Relaxed structures: Mg6Ag2Ga

One point defect at a time was put into Mg6Ag2Ga: Mg vacancy (next to 3 Ag, 1 Ga and 10 Mg); Ga-on-Ag antisite. The perfect cell has 36 atoms. Its lattice was held, and the atoms relaxed.

A neutral Mg vacancy (next to 3 Ag, 1 Ga and 10 Mg) in Mg6Ag2Ga (P-3m1), 36-atom cell, relaxed in r2SCAN:
{"group": "P3m1", "cell": {"a": 9.561, "c": 8.838}, "sites": [["Ag", "1b", "1/3", "2/3", 0.7903], ["Ag", "1c", "2/3", "1/3", 0.2515], ["Ag", "3d", 0.1644, 0.3289, 0.2588], ["Ag", "3d", 0.3254, 0.1627, 0.7557], ["Ga", "1a", 0, 0, 0.8016], ["Ga", "3d", 0.0032, 0.5016, 0.0008], ["Mg", "1a", 0, 0, 0.2683], ["Mg", "1b", "1/3", "2/3", 0.1205], ["Mg", "1b", "1/3", "2/3", 0.4739], ["Mg", "1c", "2/3", "1/3", 0.5647], ["Mg", "1c", "2/3", "1/3", 0.9044], ["Mg", "3d", 0.005, 0.5025, 0.3142], ["Mg", "3d", 0.0071, 0.5036, 0.6864], ["Mg", "3d", 0.1459, 0.2917, 0.5794], ["Mg", "3d", 0.1652, 0.3304, 0.9236], ["Mg", "3d", 0.3366, 0.1683, 0.4322], ["Mg", "3d", 0.3371, 0.1686, 0.0949]]}

A neutral Mg vacancy (next to 3 Ag, 1 Ga and 10 Mg) in Mg6Ag2Ga (P-3m1), 36-atom cell, relaxed in PBEsol:
{"group": "P3m1", "cell": {"a": 9.524, "c": 8.803}, "sites": [["Ag", "1b", "1/3", "2/3", 0.7944], ["Ag", "1c", "2/3", "1/3", 0.2515], ["Ag", "3d", 0.1647, 0.3294, 0.26], ["Ag", "3d", 0.327, 0.1635, 0.7569], ["Ga", "1a", 0, 0, 0.8123], ["Ga", "3d", 0.0025, 0.5012, 0.9978], ["Mg", "1a", 0, 0, 0.2652], ["Mg", "1b", "1/3", "2/3", 0.1219], ["Mg", "1b", "1/3", "2/3", 0.4757], ["Mg", "1c", "2/3", "1/3", 0.5667], ["Mg", "1c", "2/3", "1/3", 0.9051], ["Mg", "3d", 0.0051, 0.5025, 0.3112], ["Mg", "3d", 0.0094, 0.5047, 0.6838], ["Mg", "3d", 0.1416, 0.2831, 0.5815], ["Mg", "3d", 0.1657, 0.3314, 0.9249], ["Mg", "3d", 0.336, 0.168, 0.0936], ["Mg", "3d", 0.3378, 0.1689, 0.4305]]}

A neutral Ga-on-Ag antisite in Mg6Ag2Ga (P-3m1), 36-atom cell, relaxed in r2SCAN:
{"group": "P3m1", "cell": {"a": 9.561, "c": 8.838}, "sites": [["Ag", "1a", 0, 0, 0.7701], ["Ag", "3d", 0.0049, 0.5024, 0.7575], ["Ag", "3d", 0.3385, 0.1693, 0.2397], ["Ga", "1b", "1/3", "2/3", 0.2503], ["Ga", "1c", "2/3", "1/3", 0.0112], ["Ga", "3d", 0.1642, 0.3285, 0.9926], ["Mg", "1a", 0, 0, 0.1008], ["Mg", "1a", 0, 0, 0.451], ["Mg", "1b", "1/3", "2/3", 0.5704], ["Mg", "1b", "1/3", "2/3", 0.911], ["Mg", "1c", "2/3", "1/3", 0.3241], ["Mg", "1c", "2/3", "1/3", 0.699], ["Mg", "3d", 0.0012, 0.5006, 0.0954], ["Mg", "3d", 0.0066, 0.5033, 0.44], ["Mg", "3d", 0.164, 0.3279, 0.3066], ["Mg", "3d", 0.1643, 0.3287, 0.6811], ["Mg", "3d", 0.337, 0.1685, 0.9023], ["Mg", "3d", 0.3406, 0.1703, 0.5556]]}

A neutral Ga-on-Ag antisite in Mg6Ag2Ga (P-3m1), 36-atom cell, relaxed in PBEsol:
{"group": "P3m1", "cell": {"a": 9.524, "c": 8.803}, "sites": [["Ag", "1a", 0, 0, 0.7654], ["Ag", "3d", 0.0013, 0.5006, 0.7602], ["Ag", "3d", 0.3349, 0.1675, 0.2403], ["Ga", "1b", "1/3", "2/3", 0.2419], ["Ga", "1c", "2/3", "1/3", 0.0009], ["Ga", "3d", 0.1654, 0.3308, 0.9971], ["Mg", "1a", 0, 0, 0.0994], ["Mg", "1a", 0, 0, 0.4465], ["Mg", "1b", "1/3", "2/3", 0.5627], ["Mg", "1b", "1/3", "2/3", 0.9051], ["Mg", "1c", "2/3", "1/3", 0.3141], ["Mg", "1c", "2/3", "1/3", 0.6889], ["Mg", "3d", 0.0009, 0.5004, 0.4417], ["Mg", "3d", 0.165, 0.3299, 0.3109], ["Mg", "3d", 0.1659, 0.3317, 0.6851], ["Mg", "3d", 0.3346, 0.1673, 0.9026], ["Mg", "3d", 0.3354, 0.1677, 0.5578], ["Mg", "3d", 0.501, 0.0019, 0.096]]}
